Relaxed structures: Mg3Dy

In Mg3Dy, every Mg atom was replaced by Li or Cd. Each began in the structure of Mg3Dy, and the atoms and the lattice relaxed within its symmetry.

Mg3Dy (Fm-3m), spin-polarized, not the ground state, relaxed in PBEsol (VASP):
{"group": "Fm-3m", "cell": {"a": 7.29}, "sites": [["Dy", "4a", 0, 0, 0], ["Mg", "4b", 0, 0, 0.5], ["Mg", "8c", 0.25, 0.25, 0.25]]}

Mg3Dy (Fm-3m), spin-polarized, not the ground state, relaxed in rMS-RPBEl (VASP):
{"group": "Fm-3m", "cell": {"a": 7.447}, "sites": [["Dy", "4a", 0, 0, 0], ["Mg", "4b", 0, 0, 0.5], ["Mg", "8c", 0.25, 0.25, 0.25]]}

Li3Dy (Fm-3m), spin-polarized, unstable to distortion according to a learned potential, relaxed in PBEsol (VASP):
{"group": "Fm-3m", "cell": {"a": 7.297}, "sites": [["Dy", "4a", 0, 0, 0], ["Li", "4b", 0, 0, 0.5], ["Li", "8c", 0.25, 0.25, 0.25]]}

Li3Dy (Fm-3m), spin-polarized, unstable to distortion according to a learned potential, relaxed in rMS-RPBEl (VASP) (doubtful: the run may have ended in a false, metastable or unconverged electronic or spin state):
{"group": "Fm-3m", "cell": {"a": 7.514}, "sites": [["Dy", "4a", 0, 0, 0], ["Li", "4b", 0, 0, 0.5], ["Li", "8c", 0.25, 0.25, 0.25]]}

Li3Dy (Fm-3m), held on the lattice of Mg3Dy, spin-polarized, relaxed in PBEsol (VASP):
{"group": "Fm-3m", "cell": {"a": 7.273}, "sites": [["Dy", "4a", 0, 0, 0], ["Li", "4b", 0, 0, 0.5], ["Li", "8c", 0.25, 0.25, 0.25]]}

Li3Dy (Fm-3m), held on the lattice of Mg3Dy, spin-polarized, relaxed in rMS-RPBEl (VASP):
{"group": "Fm-3m", "cell": {"a": 7.447}, "sites": [["Dy", "4a", 0, 0, 0], ["Li", "4b", 0, 0, 0.5], ["Li", "8c", 0.25, 0.25, 0.25]]}
